Relaxed structures: Nb2In

In Nb2In, every In atom was replaced by Zn or Ga. Each began in the structure of Nb2In, and the atoms and the lattice relaxed within its symmetry.

Nb2In (I4/mmm), relaxed in WC (Quantum ESPRESSO):
{"group": "I4/mmm", "cell": {"a": 3.477, "c": 9.377}, "sites": [["In", "2a", 0, 0, 0], ["Nb", "4e", 0, 0, 0.3204]]}

Nb2In (I4/mmm), relaxed in MS-PBEl (VASP):
{"group": "I4/mmm", "cell": {"a": 3.489, "c": 9.464}, "sites": [["In", "2a", 0, 0, 0], ["Nb", "4e", 0, 0, 0.3199]]}

Nb2In (I4/mmm), relaxed in MS2 (GPAW):
{"group": "I4/mmm", "cell": {"a": 3.485, "c": 9.368}, "sites": [["In", "2a", 0, 0, 0], ["Nb", "4e", 0, 0, 0.3215]]}

Nb2Zn (I4/mmm), relaxed in PBEsol (our DFT code):
{"group": "I4/mmm", "cell": {"a": 3.406, "c": 8.457}, "sites": [["Nb", "4e", 0, 0, 0.3385], ["Zn", "2a", 0, 0, 0]]}

Nb2Zn (I4/mmm), relaxed in WC (Quantum ESPRESSO):
{"group": "I4/mmm", "cell": {"a": 3.409, "c": 8.463}, "sites": [["Nb", "4e", 0, 0, 0.3385], ["Zn", "2a", 0, 0, 0]]}

Nb2Zn (I4/mmm), relaxed in MS-PBEl (VASP):
{"group": "I4/mmm", "cell": {"a": 3.422, "c": 8.513}, "sites": [["Nb", "4e", 0, 0, 0.3384], ["Zn", "2a", 0, 0, 0]]}

Nb2Zn (I4/mmm), relaxed in MS2 (GPAW):
{"group": "I4/mmm", "cell": {"a": 3.409, "c": 8.511}, "sites": [["Nb", "4e", 0, 0, 0.3388], ["Zn", "2a", 0, 0, 0]]}

Nb2Ga (I4/mmm), relaxed in WC (Quantum ESPRESSO):
{"group": "I4/mmm", "cell": {"a": 3.424, "c": 8.591}, "sites": [["Ga", "2a", 0, 0, 0], ["Nb", "4e", 0, 0, 0.3354]]}

Nb2Ga (I4/mmm), relaxed in MS-PBEl (VASP):
{"group": "I4/mmm", "cell": {"a": 3.432, "c": 8.664}, "sites": [["Ga", "2a", 0, 0, 0], ["Nb", "4e", 0, 0, 0.3349]]}

Nb2Ga (I4/mmm), relaxed in MS2 (GPAW):
{"group": "I4/mmm", "cell": {"a": 3.424, "c": 8.651}, "sites": [["Ga", "2a", 0, 0, 0], ["Nb", "4e", 0, 0, 0.3353]]}
